Crystal record: Ti6IrCu (I4/mmm)

Ti6IrCu was derived from Ti6RhCu (I4/mmm) by replacing Rh by Ir.

Method
r2SCAN: meta-GGA DFT (VASP), gave the structure
PBEsol: plane-wave DFT (Quantum ESPRESSO), relaxed for itself
PET-MAD-S 1.6: machine-learned potential, relaxed for itself
rVV10: plane-wave DFT (VASP), at the r2SCAN geometry

Computing times, on virtual CPUs of a shared Intel Xeon server
Method | k-points | One run
r2SCAN (VASP) | 8×8×8 | not given
r2SCAN (GPAW) | 8×8×8 | 11 min on 8 CPUs
PBEsol (Quantum ESPRESSO) | 8×8×8 | not given
rVV10 (VASP) | 8×8×8 | not given
SCAN+rVV10 (VASP) | 8×8×8 | not given
LAK (VASP) | 8×8×8 | not given
PET-MAD-S 1.6 | n/a | under 1 s on 1 CPU
PBEsol+DMFT (w2dynamics) | 8×8×8 | not given
One run is the wall time to compute the 8-atom cell from scratch, at fixed geometry with those k-points, plus any analysis of its bands, orbitals and charges, which differs between methods. DMFT's k-points and times are for primitive cells, which can have fewer atoms, and one run covers its bands and all the iterations of its loop.

The density of states is a broadened average over interpolated bands, and can be 20% or more from the value at the Fermi level itself. The k-mesh alone can make changes of about 3% in the density of states, so its trend here is hardly resolved.

Structure
The crystal is tetragonal (I4/mmm). Its primitive cell in extended XYZ format, in Å:
8
Lattice="0 -4.2896 0 -4.2896 0 0 2.1448 -2.1448 -6.8692" pbc="T T T"
Ti -2.145 -2.145 -3.438
Ti 0 -4.29 -3.431
Ti -2.145 -4.29 -5.282
Ti 0 -2.145 -1.587
Ti 0 -2.145 -5.282
Ti -2.145 -4.29 -1.587
Cu -2.145 -2.145 0
Ir 0 0 0

Properties
Property | r2SCAN | PBEsol | PET-MAD-S 1.6 | rVV10
Formation energy (eV/atom) | −0.322 | −0.298 | −0.315 | n/a
Volume per atom (Å³) | 15.80 | 15.31 | 15.83 | n/a
Bulk modulus (GPa) | n/a | n/a | 119 | n/a
Density of states at E_F (states/eV per atom) | 0.91 | 0.98 | n/a | 0.99

It has no band gap in r2SCAN, and the states at the Fermi level are mainly Ti d. Dynamical mean-field theory (PBEsol+DMFT in w2dynamics; U = 3.7 eV and J = 0.57 eV on Ti d) describes the paramagnet at 600 K. Such results depend on U and J. The paramagnet is a Fermi liquid. It has a mass enhancement of 1.2 and no large unscreened d moment.

Stability
At 0 K, PET-MAD-S 1.6 finds no imaginary vibration in a supercell of 32 atoms.